Relaxed structures: Cu2HgSiSTe3

In Cu2HgSiSTe3, one Te atom in 12 (site 1 of 2) was replaced by As or Sb. All runs used one cell of 32 atoms, in which the atoms and the lattice relaxed.

Cu2HgSiSTe3 (Cm), relaxed in r2SCAN (our DFT code):
{"group": "Cm", "cell": {"a": 8.463, "b": 8.514, "c": 7.037, "beta": 125.89}, "sites": [["Cu", "4b", 0.0034, 0.2234, 0.9999], ["Hg", "2a", 0.001, 0.5, 0.5201], ["S", "2a", 0.4059, 0.5, 0.7766], ["Si", "2a", 0.4954, 0.5, 0.5451], ["Te", "2a", 0.368, 0, 0.809], ["Te", "4b", 0.374, 0.2744, 0.2536]]}

Cu2HgSiSTe3 (Cm), relaxed in PBEsol (our DFT code):
{"group": "Cm", "cell": {"a": 8.378, "b": 8.427, "c": 6.975, "beta": 125.79}, "sites": [["Cu", "4b", 0.4974, 0.2766, 0.0012], ["Hg", "2a", 0.4905, 0, 0.4727], ["S", "2a", 0.0959, 0, 0.22], ["Si", "2a", 0.007, 0, 0.4577], ["Te", "2a", 0.1307, 0.5, 0.1899], ["Te", "4b", 0.1281, 0.2281, 0.7498]]}

Cu2HgSiSTe3 (Cm), relaxed in LDA (CP2K):
{"group": "Cm", "cell": {"a": 8.325, "b": 8.377, "c": 6.944, "beta": 125.55}, "sites": [["Cu", "4b", 0.4996, 0.2767, 0.002], ["Hg", "2a", 0.4833, 0, 0.4693], ["S", "2a", 0.0943, 0, 0.2189], ["Si", "2a", 0.0075, 0, 0.4588], ["Te", "2a", 0.1316, 0.5, 0.1933], ["Te", "4b", 0.1296, 0.2288, 0.749]]}

As substituting for Te (site 1 of 2) in Cu2HgSiSTe3 (Cm), 1 in 12, relaxed in r2SCAN (our DFT code):
32
Lattice="0 8.4252 0 -8.3806 4.2126 5.7412 8.5439 -4.2126 5.6194" pbc="T T T"
Te 0.3 4.213 1.08
S -0.133 8.425 1.312
Hg 2.806 0 2.631
Si 2.376 4.213 2.587
Si -1.852 8.425 2.571
Hg -1.944 4.213 2.779
Te 2.146 2.262 4.197
Te 2.146 6.163 4.197
Te -2.086 1.888 4.278
Te -6.275 6.105 4.33
Te -2.086 6.537 4.278
Te -6.275 10.745 4.33
Cu 8.475 -2.352 5.615
Cu 4.248 -1.872 5.622
Cu 4.248 1.872 5.622
Cu 8.475 2.352 5.615
Cu 0.026 2.335 5.666
Cu 0.026 6.091 5.666
Cu -4.181 6.432 5.815
Cu -4.181 10.418 5.815
As -3.707 4.213 6.661
Te 4.588 4.213 6.724
Te 0.388 0 6.777
S 4.175 0 6.947
S -0.051 4.213 6.961
S -4.3 8.425 7.008
Si -1.875 4.213 8.148
Si 2.463 0 8.262
Hg 2.316 4.213 8.398
Hg -1.895 8.425 8.458
Te -1.988 2.346 9.912
Te -1.988 6.079 9.912

As substituting for Te (site 1 of 2) in Cu2HgSiSTe3 (Cm), 1 in 12, relaxed in PBEsol (our DFT code):
32
Lattice="0 8.344 0 -8.2569 4.172 5.7076 8.4224 -4.172 5.5932" pbc="T T T"
Te 0.287 4.172 1.068
S -0.061 8.344 1.302
Hg 2.667 0 2.554
Si 2.347 4.172 2.594
Si -1.796 8.344 2.575
Hg -1.97 4.172 2.726
Te 2.121 2.22 4.194
Te 2.121 6.124 4.194
Te -2.055 1.887 4.272
Te -6.177 6.069 4.314
Te -2.055 6.457 4.272
Te -6.177 10.619 4.314
Cu 8.367 -2.335 5.601
Cu 4.199 -1.85 5.602
Cu 4.199 1.85 5.602
Cu 0.03 2.318 5.646
Cu 8.367 2.335 5.601
Cu 0.03 6.026 5.646
Cu -4.124 6.386 5.794
Cu -4.124 10.301 5.794
As -3.669 4.172 6.604
Te 0.374 0 6.73
Te 4.535 4.172 6.68
S 4.15 0 6.891
S -0.024 4.172 6.914
S -4.207 8.344 6.953
Si -1.853 4.172 8.122
Si 2.438 0 8.233
Hg 2.256 4.172 8.315
Hg -1.913 8.344 8.375
Te -1.945 2.306 9.878
Te -1.945 6.038 9.878

As substituting for Te (site 1 of 2) in Cu2HgSiSTe3 (Cm), 1 in 12, relaxed in LDA (CP2K):
32
Lattice="0 8.3079 0 -8.1789 4.1539 5.696 8.3525 -4.1539 5.596" pbc="T T T"
Te 0.278 4.154 1.089
S -0.053 8.308 1.293
Hg 2.554 0 2.493
Si 2.328 4.154 2.607
Si -1.765 8.308 2.587
Hg -2.008 4.154 2.698
Te 2.125 2.204 4.187
Te 2.125 6.104 4.187
Te -2.019 1.888 4.264
Te -6.1 6.051 4.296
Te -2.019 6.42 4.264
Te -6.1 10.565 4.296
Cu 8.32 -2.325 5.611
Cu 4.188 -1.844 5.611
Cu 4.188 1.844 5.611
Cu 0.055 2.31 5.647
Cu 8.32 2.325 5.611
Cu 0.055 5.998 5.647
Cu -4.065 6.357 5.802
Cu -4.065 10.259 5.802
As -3.641 4.154 6.613
Te 0.368 0 6.743
Te 4.503 4.154 6.703
S 4.109 0 6.879
S -0.033 4.154 6.9
S -4.177 8.308 6.935
Si -1.839 4.154 8.126
Si 2.424 0 8.237
Hg 2.194 4.154 8.289
Hg -1.945 8.308 8.341
Te -1.902 2.286 9.863
Te -1.902 6.021 9.863

Sb substituting for Te (site 1 of 2) in Cu2HgSiSTe3 (Cm), 1 in 12, relaxed in r2SCAN (our DFT code):
32
Lattice="0 8.4654 0 -8.3835 4.2327 5.7563 8.5747 -4.2327 5.6752" pbc="T T T"
Te 0.32 4.233 1.116
S -0.104 8.465 1.299
Hg 2.566 0 2.647
Si 2.383 4.233 2.642
Si -1.817 8.465 2.58
Hg -1.967 4.233 2.787
Te -2.051 1.892 4.288
Te 2.175 2.29 4.27
Te 2.175 6.175 4.27
Te -2.051 6.573 4.288
Cu 8.532 -2.344 5.689
Cu 4.283 -1.885 5.69
Cu 4.283 1.885 5.69
Cu 0.043 2.344 5.722
Cu 8.532 2.344 5.689
Cu 0.043 6.121 5.722
Cu -4.202 6.626 5.724
Cu -4.202 10.305 5.724
Sb -3.79 4.233 6.639
Te 0.408 0 6.827
Te 4.658 4.233 6.783
S 4.202 0 6.998
S -0.023 4.233 7.007
S -4.276 8.465 7.08
Si 2.489 0 8.313
Si -1.794 4.233 8.273
Hg 2.331 4.233 8.377
Hg -1.843 8.465 8.548
Te 2.281 1.927 9.97
Te -1.944 2.349 10.008
Te -1.944 6.116 10.008
Te 2.281 6.538 9.97

Sb substituting for Te (site 1 of 2) in Cu2HgSiSTe3 (Cm), 1 in 12, relaxed in PBEsol (our DFT code):
32
Lattice="0 8.3784 0 -8.2743 4.1892 5.7127 8.4741 -4.1892 5.6482" pbc="T T T"
Cu -0.037 1.868 0.025
Cu -0.037 6.511 0.025
Te 0.309 4.189 1.106
S -0.056 8.378 1.28
Hg 2.457 0 2.576
Si 2.361 4.189 2.647
Si -1.777 8.378 2.579
Hg -1.994 4.189 2.733
Te 6.372 -1.88 4.25
Te 6.372 1.88 4.25
Te -2.018 1.892 4.281
Te 2.157 2.24 4.259
Te 2.157 6.138 4.259
Te -2.018 6.487 4.281
Cu 4.241 -1.861 5.663
Cu 4.241 1.861 5.663
Cu 0.052 2.323 5.696
Cu 0.052 6.056 5.696
Cu -4.147 6.578 5.685
Cu -4.147 10.179 5.685
Sb -3.746 4.189 6.573
Te 4.61 4.189 6.732
Te 0.403 0 6.778
S 4.191 0 6.941
S 0.008 4.189 6.949
S -4.181 8.378 7.025
Si -1.768 4.189 8.23
Si 2.475 0 8.278
Hg 2.29 4.189 8.299
Hg -1.863 8.378 8.457
Te 2.264 1.928 9.928
Te 2.264 6.45 9.928

Sb substituting for Te (site 1 of 2) in Cu2HgSiSTe3 (Cm), 1 in 12, relaxed in LDA (CP2K):
32
Lattice="0 8.332 0 -8.2111 4.166 5.6952 8.4241 -4.166 5.6524" pbc="T T T"
Cu -0.02 1.855 0.03
Cu -0.02 6.477 0.03
Te 0.304 4.166 1.121
S -0.06 8.332 1.275
Hg 2.374 0 2.552
Si 2.351 4.166 2.65
Si -1.762 8.332 2.584
Hg -2.028 4.166 2.7
Te -1.98 1.891 4.267
Te 2.166 2.226 4.253
Te -6.145 6.088 4.263
Te 2.166 6.106 4.253
Te -1.98 6.441 4.267
Te -6.145 10.577 4.263
Cu 4.238 -1.852 5.667
Cu 4.238 1.852 5.667
Cu 0.078 2.311 5.694
Cu 0.078 6.021 5.694
Cu -4.091 6.533 5.678
Cu -4.091 10.131 5.678
Sb -3.722 4.166 6.598
Te 0.404 0 6.788
Te 4.58 4.166 6.753
S 4.164 0 6.928
S 0.002 4.166 6.935
S -4.151 8.332 6.999
Si -1.751 4.166 8.229
Si 2.47 0 8.277
Hg 2.236 4.166 8.28
Hg -1.895 8.332 8.414
Te -1.86 2.287 9.943
Te -1.86 6.045 9.943
